Tetragonal CeNiBiO from first principles

CeNiBiO was built from CeNiAsO (P4/nmm) by replacing As by Bi.

Structure relaxed by PBEsol in our DFT code. Also run on that structure: the hybrid HSE06 (our DFT code) and r2SCAN+SOC (VASP).

Computing times, on virtual CPUs of a shared AMD EPYC server
Method | k-points | One run
PBEsol (our DFT code) | 9×9×5 | 2.1 min on 1 CPU
r2SCAN+SOC (VASP) | 9×9×5 | not given
r2SCAN (VASP) | 9×9×5 | not given
MS-PBEl (VASP) | 9×9×5 | not given
HSE06 (our DFT code) | 7×7×4 | 7.1 min on 8 CPUs
One run is the wall time to compute the 8-atom cell from scratch, at fixed geometry with those k-points, plus any analysis of its bands, orbitals and charges, which differs between methods.

HSE06 tends to make a metal's bands too wide and its moments too large, so a GGA is often nearer to measurement. The density of states is a broadened average over interpolated bands, and can be 20% or more from the value at the Fermi level itself. Bulk CeNiBiO was computed with parallel spins. At its relaxed geometry under PBEsol, the lower of two antiparallel starts ends within 15 meV per magnetic atom, so the true order is left open. A review of the runs doubts the density of states from PBEsol (our DFT code) and r2SCAN (VASP), as the average over energy may be far from the value at the Fermi level itself, and can even change the other way.

The crystal is tetragonal (P4/nmm). Its primitive cell in JSON:
{"lattice_angstrom": [[4.109, 0.0, 0.0], [0.0, 4.109, 0.0], [0.0, 0.0, 8.6193]], "species": ["O", "O", "Ni", "Ni", "Bi", "Bi", "Ce", "Ce"], "fractional": [[0.0, 0.0, 0.5], [0.5, 0.5, 0.5], [0.0, 0.0, 0.0], [0.5, 0.5, 0.0], [0.5, 0.0, 0.825], [0.0, 0.5, 0.175], [0.5, 0.0, 0.3684], [0.0, 0.5, 0.6316]]}

Property | PBEsol | HSE06 | r2SCAN+SOC
Formation energy (eV/atom) | −1.535 | n/a | n/a
Spin moment per atom (μB) | 0.12 | 0.23 | 0.23
Volume per atom (Å³) | 18.19 | n/a | n/a
Density of states at E_F (states/eV per atom) | 1.70 | 0.44 | 1.03

It has no band gap in PBEsol, and the states at the Fermi level are mainly Ce f. It has none in HSE06 either.

At 0 K, the machine-learned potential PET-OMat-S finds no imaginary vibration in a supercell of 32 atoms.